Relaxed structures: Fe5Co6Si

One point defect at a time was put into Fe5Co6Si: Fe vacancy (site 2 of 3); Co vacancy (14-fold site). The perfect cell has 24 atoms. Its lattice was held, and the atoms relaxed.

Fe5Co6Si (Immm), spin-polarized, relaxed in r2SCAN:
{"group": "Immm", "cell": {"a": 4.001, "b": 5.638, "c": 12.019}, "sites": [["Co", "4h", 0, 0.2485, 0.5], ["Co", "8l", 0, 0.2503, 0.1663], ["Fe", "2a", 0, 0, 0], ["Fe", "4i", 0, 0, 0.3333], ["Fe", "4j", 0, 0.5, 0.3331], ["Si", "2d", 0, 0.5, 0]]}

Fe5Co6Si (Immm), spin-polarized, relaxed in r2SCAN+rVV10:
{"group": "Immm", "cell": {"a": 3.988, "b": 5.621, "c": 11.979}, "sites": [["Co", "4h", 0, 0.2485, 0.5], ["Co", "8l", 0, 0.2503, 0.1664], ["Fe", "2a", 0, 0, 0], ["Fe", "4i", 0, 0, 0.3333], ["Fe", "4j", 0, 0.5, 0.3332], ["Si", "2d", 0, 0.5, 0]]}

A neutral Fe vacancy (site 2 of 3) in Fe5Co6Si (Immm), 24-atom cell, spin-polarized, relaxed in r2SCAN:
23
Lattice="-2.0007 -2.8188 -6.0095 2.0007 2.8188 -6.0095 4.0013 -5.6375 0" pbc="T T T"
Co 4.004 -4.232 -10.021
Fe 2.001 -2.819 -10.016
Co -0.003 -1.405 -10.021
Co 2.01 -4.228 -8.011
Fe 0.003 -2.837 -8.017
Fe 3.999 -2.8 -8.017
Co 1.992 -1.409 -8.011
Fe 0 0 -8.007
Si 1.97 -5.625 -6.017
Co -0.004 -4.218 -5.994
Co 4.004 -4.242 -6.003
Fe 2.001 -2.819 -6.013
Co -0.003 -1.396 -6.003
Co 4.006 -1.419 -5.994
Si 2.032 -0.012 -6.017
Co 2.003 -4.24 -4.019
Fe 0.028 -2.827 -3.991
Fe 3.973 -2.81 -3.991
Co 1.998 -1.397 -4.019
Fe 0 0 -3.986
Co 4.011 -4.225 -1.998
Co -0.009 -1.412 -1.998
Fe 0 0 -0.013

A neutral Fe vacancy (site 2 of 3) in Fe5Co6Si (Immm), 24-atom cell, spin-polarized, relaxed in PBEsol:
23
Lattice="-1.9666 -2.8027 -5.9074 1.9666 2.8027 -5.9074 3.9333 -5.6054 0" pbc="T T T"
Co 3.936 -4.206 -9.865
Co -0.003 -1.4 -9.865
Fe 1.967 -2.803 -9.823
Co 1.948 -4.224 -7.866
Fe 0.002 -2.793 -7.877
Fe 3.932 -2.813 -7.877
Co 1.986 -1.381 -7.866
Fe 0 0 -7.896
Si 1.944 -5.586 -5.9
Co -0.006 -4.22 -5.92
Co 3.938 -4.235 -5.901
Fe 1.967 -2.803 -5.906
Co -0.005 -1.371 -5.901
Co 3.939 -1.386 -5.92
Si 1.989 -0.02 -5.9
Co 1.97 -4.207 -3.928
Fe 0.024 -2.815 -3.944
Fe 3.91 -2.79 -3.944
Co 1.964 -1.399 -3.928
Fe 0 0 -3.891
Co 3.914 -4.172 -1.956
Co 0.02 -1.434 -1.956
Fe 0 0 -0.027

A neutral Fe vacancy (site 2 of 3) in Fe5Co6Si (Immm), 24-atom cell, spin-polarized, relaxed in r2SCAN+rVV10:
23
Lattice="-1.9941 -2.8103 -5.9895 1.9941 2.8103 -5.9895 3.9883 -5.6207 0" pbc="T T T"
Co 3.991 -4.22 -9.987
Fe 1.994 -2.81 -9.983
Co -0.003 -1.401 -9.987
Co 2.001 -4.216 -7.984
Fe 0.002 -2.828 -7.99
Fe 3.987 -2.792 -7.99
Co 1.987 -1.405 -7.984
Fe 0 0 -7.98
Si 1.963 -5.608 -5.997
Co -0.004 -4.206 -5.976
Co 3.991 -4.228 -5.983
Fe 1.994 -2.81 -5.992
Co -0.003 -1.392 -5.983
Co 3.993 -1.414 -5.976
Si 2.025 -0.012 -5.997
Co 1.997 -4.225 -4.002
Fe 0.028 -2.819 -3.978
Fe 3.96 -2.802 -3.978
Co 1.992 -1.395 -4.002
Fe 0 0 -3.973
Co 3.995 -4.211 -1.992
Co -0.007 -1.41 -1.992
Fe 0 0 -0.013

A neutral Co vacancy (14-fold site) in Fe5Co6Si (Immm), 24-atom cell, spin-polarized, relaxed in r2SCAN:
23
Lattice="-2.0007 -2.8188 -6.0095 2.0007 2.8188 -6.0095 4.0013 -5.6375 0" pbc="T T T"
Fe 2.001 -2.762 -10.111
Co 3.998 -4.224 -10.038
Co -0.01 -1.414 -10
Co 2.012 -4.214 -8.041
Fe 0.004 -2.841 -7.969
Fe 3.997 -2.816 -8.017
Co 2.004 -1.406 -8.014
Fe 0.001 0.002 -8.022
Si 1.961 -5.599 -6.01
Co 4 -4.239 -6.01
Fe -1.936 -2.88 -6.01
Fe 1.938 -2.868 -6.01
Co -0.001 -1.37 -6.01
Co 4.002 -1.448 -6.01
Si 2.037 0.013 -6.01
Fe 0.004 -2.841 -4.05
Co 2.012 -4.214 -3.978
Fe 3.997 -2.816 -4.002
Co 2.004 -1.406 -4.005
Fe 0.001 0.002 -3.997
Co 3.998 -4.224 -1.981
Co -0.01 -1.414 -2.019
Fe 2.001 -2.762 -1.908

A neutral Co vacancy (14-fold site) in Fe5Co6Si (Immm), 24-atom cell, spin-polarized, relaxed in PBEsol:
23
Lattice="-1.9666 -2.8027 -5.9074 1.9666 2.8027 -5.9074 3.9333 -5.6054 0" pbc="T T T"
Co 3.928 -4.19 -9.891
Fe 1.966 -2.739 -9.922
Co -0.018 -1.428 -9.826
Co 1.984 -4.193 -7.912
Fe 3.935 -2.809 -7.875
Co 1.972 -1.397 -7.869
Fe 0.002 -0.003 -7.913
Fe -0.003 -2.836 -7.803
Si 1.896 -5.536 -5.907
Co 3.931 -4.228 -5.907
Fe -1.879 -2.884 -5.907
Fe 1.884 -2.858 -5.907
Co 3.936 -1.438 -5.907
Co -0.003 -1.315 -5.907
Si 2.031 0.032 -5.907
Fe -0.003 -2.836 -4.012
Co 1.984 -4.193 -3.903
Fe 3.935 -2.809 -3.94
Co 1.972 -1.397 -3.946
Fe 0.002 -0.003 -3.901
Co -0.018 -1.428 -1.989
Co 3.928 -4.19 -1.924
Fe 1.966 -2.739 -1.893

A neutral Co vacancy (14-fold site) in Fe5Co6Si (Immm), 24-atom cell, spin-polarized, relaxed in r2SCAN+rVV10:
23
Lattice="-1.9941 -2.8103 -5.9895 1.9941 2.8103 -5.9895 3.9883 -5.6207 0" pbc="T T T"
Fe 1.994 -2.754 -10.078
Co 3.985 -4.211 -10.005
Co -0.01 -1.411 -9.965
Co 2.005 -4.201 -8.015
Fe 3.985 -2.808 -7.99
Co 1.997 -1.403 -7.988
Fe 0.001 0.002 -7.996
Fe 0.004 -2.834 -7.94
Si 1.951 -5.58 -5.99
Co 3.987 -4.226 -5.99
Fe -1.928 -2.873 -5.99
Fe 1.93 -2.86 -5.99
Co -0.001 -1.365 -5.99
Co 3.989 -1.445 -5.99
Si 2.033 0.015 -5.99
Co 2.005 -4.201 -3.964
Fe 0.004 -2.834 -4.039
Fe 3.985 -2.808 -3.989
Co 1.997 -1.403 -3.992
Fe 0.001 0.002 -3.984
Co 3.985 -4.211 -1.974
Co -0.01 -1.411 -2.014
Fe 1.994 -2.754 -1.901
